Relaxed structures: CdZnCl4

Shear strain was applied to CdZnCl4 between [010] and [001]. The strain is the decrease of the right angle between them, in hundredths of a radian. Indices refer to the conventional cell of the ordered crystal (C2/m). On the hexagonal axes of the simpler crystal in which Zn and Cd aren't told apart, [001] is of the type <10-10> and [010] is of the type <11-20>. Only the atoms relaxed in the strained cells.

CdZnCl4 (C2/m), +1.5% shear strain between [010] and [001], relaxed in PBE+D3(BJ) (GPAW):
{"group": "P-1", "cell": {"a": 3.684, "b": 6.185, "c": 6.446, "alpha": 100.11, "beta": 90.86, "gamma": 107.16}, "sites": [["Cd", "1a", 0, 0, 0], ["Cl", "2i", 0.1184, 0.2372, 0.3887], ["Cl", "2i", 0.3768, 0.7533, 0.1447], ["Zn", "1f", 0.5, 0, 0.5]]}

CdZnCl4 (C2/m), +3% shear strain between [010] and [001], relaxed in PBE+D3(BJ) (GPAW):
{"group": "P-1", "cell": {"a": 3.684, "b": 6.18, "c": 6.446, "alpha": 99.86, "beta": 91.72, "gamma": 107.02}, "sites": [["Cd", "1a", 0, 0, 0], ["Cl", "2i", 0.1183, 0.2372, 0.3886], ["Cl", "2i", 0.3768, 0.7533, 0.1447], ["Zn", "1f", 0.5, 0, 0.5]]}

CdZnCl4 (C2/m), +4.5% shear strain between [010] and [001], relaxed in PBE+D3(BJ) (GPAW):
{"group": "P-1", "cell": {"a": 3.685, "b": 6.175, "c": 6.447, "alpha": 99.61, "beta": 92.58, "gamma": 106.87}, "sites": [["Cd", "1a", 0, 0, 0], ["Cl", "2i", 0.1181, 0.2372, 0.3885], ["Cl", "2i", 0.3768, 0.7531, 0.1447], ["Zn", "1f", 0.5, 0, 0.5]]}
